Relaxed structures: Zn2CdHgSe4

In Zn2CdHgSe4, a fraction x of the Se atoms was replaced by Te. Every composition used one cell of 8 atoms with 4 of these sites, and the atoms and the lattice relaxed.

Zn2CdHgSe4 (I-42m), relaxed in HSE06 (VASP):
{"group": "I-42m", "cell": {"a": 5.903, "c": 11.975}, "sites": [["Cd", "2b", 0, 0, 0.5], ["Hg", "2a", 0, 0, 0], ["Se", "8i", 0.2489, 0.2489, 0.6368], ["Zn", "4d", 0, 0.5, 0.25]]}

Zn2CdHgTeSe3 (Cm), relaxed in PBEsol (VASP):
{"group": "Cm", "cell": {"a": 8.379, "b": 8.447, "c": 7.344, "beta": 124.77}, "sites": [["Cd", "2a", 0.0059, 0.5, 0.9877], ["Hg", "2a", 0.4907, 0.5, 0.9936], ["Se", "2a", 0.3861, 0.5, 0.2756], ["Se", "4b", 0.3616, 0.2493, 0.7265], ["Te", "2a", 0.3906, 0, 0.2746], ["Zn", "4b", 0.0018, 0.2378, 0.5078]]}

Zn2CdHgTeSe3 (Cm), relaxed in r2SCAN (VASP):
{"group": "Cm", "cell": {"a": 8.429, "b": 8.498, "c": 7.4, "beta": 124.68}, "sites": [["Cd", "2a", 0.006, 0.5, 0.9873], ["Hg", "2a", 0.491, 0.5, 0.9941], ["Se", "2a", 0.3862, 0.5, 0.2769], ["Se", "4b", 0.3613, 0.2492, 0.7258], ["Te", "2a", 0.3903, 0, 0.2744], ["Zn", "4b", 0.002, 0.2377, 0.5078]]}

Zn2CdHgTe2Se2 (C2), relaxed in PBEsol (VASP):
{"group": "C2", "cell": {"a": 13.675, "b": 6.043, "c": 6.058, "beta": 116.24}, "sites": [["Cd", "2b", 0, 0.4762, 0.5], ["Hg", "2a", 0, 0.0128, 0], ["Se", "4c", 0.1368, 0.2523, 0.8876], ["Te", "4c", 0.1365, 0.7495, 0.3901], ["Zn", "4c", 0.2499, 0.5036, 0.2248]]}

Zn2CdHgTe2Se2 (C2), relaxed in r2SCAN (VASP):
{"group": "C2", "cell": {"a": 13.802, "b": 6.079, "c": 6.099, "beta": 116.15}, "sites": [["Cd", "2b", 0, 0.4753, 0.5], ["Hg", "2a", 0, 0.0115, 0], ["Se", "4c", 0.1374, 0.2527, 0.888], ["Te", "4c", 0.1365, 0.7498, 0.3904], ["Zn", "4c", 0.2497, 0.504, 0.224]]}

Zn2CdHgTe3Se (Cm), relaxed in PBEsol (VASP):
{"group": "Cm", "cell": {"a": 8.73, "b": 8.694, "c": 7.599, "beta": 124.99}, "sites": [["Cd", "2a", 0.0177, 0.5, 0.0121], ["Hg", "2a", 0.4961, 0.5, 0.005], ["Se", "2a", 0.3864, 0.5, 0.2718], ["Te", "2a", 0.3866, 0, 0.272], ["Te", "4b", 0.3624, 0.2478, 0.7278], ["Zn", "4b", 0.4942, 0.263, 0.4917]]}

Zn2CdHgTe3Se (Cm), relaxed in r2SCAN (VASP):
{"group": "Cm", "cell": {"a": 8.795, "b": 8.755, "c": 7.666, "beta": 124.92}, "sites": [["Cd", "2a", 0.0181, 0.5, 0.0126], ["Hg", "2a", 0.4959, 0.5, 0.0042], ["Se", "2a", 0.3866, 0.5, 0.273], ["Te", "2a", 0.3861, 0, 0.2719], ["Te", "4b", 0.3622, 0.2477, 0.7274], ["Zn", "4b", 0.4944, 0.2631, 0.4918]]}

Zn2CdHgTe4 (I-42m), relaxed in PBEsol (VASP):
{"group": "I-42m", "cell": {"a": 6.264, "c": 12.655}, "sites": [["Cd", "2b", 0, 0, 0.5], ["Hg", "2a", 0, 0, 0], ["Te", "8i", 0.2493, 0.2493, 0.6354], ["Zn", "4d", 0, 0.5, 0.25]]}

Zn2CdHgTe4 (I-42m), relaxed in r2SCAN (VASP):
{"group": "I-42m", "cell": {"a": 6.312, "c": 12.774}, "sites": [["Cd", "2b", 0, 0, 0.5], ["Hg", "2a", 0, 0, 0], ["Te", "8i", 0.2493, 0.2493, 0.6356], ["Zn", "4d", 0, 0.5, 0.25]]}
